Relaxed structures: AlB2P2As

In AlB2P2As, every B atom was replaced by Ga or In. Each began in the structure of AlB2P2As, and the atoms and the lattice relaxed within its symmetry.

AlB2P2As (I-4m2), relaxed in LDA (ABINIT):
{"group": "I-4m2", "cell": {"a": 3.409, "c": 15.083}, "sites": [["Al", "2a", 0, 0, 0], ["As", "2d", 0, 0.5, 0.75], ["B", "4e", 0, 0, 0.3286], ["P", "4f", 0, 0.5, 0.1013]]}
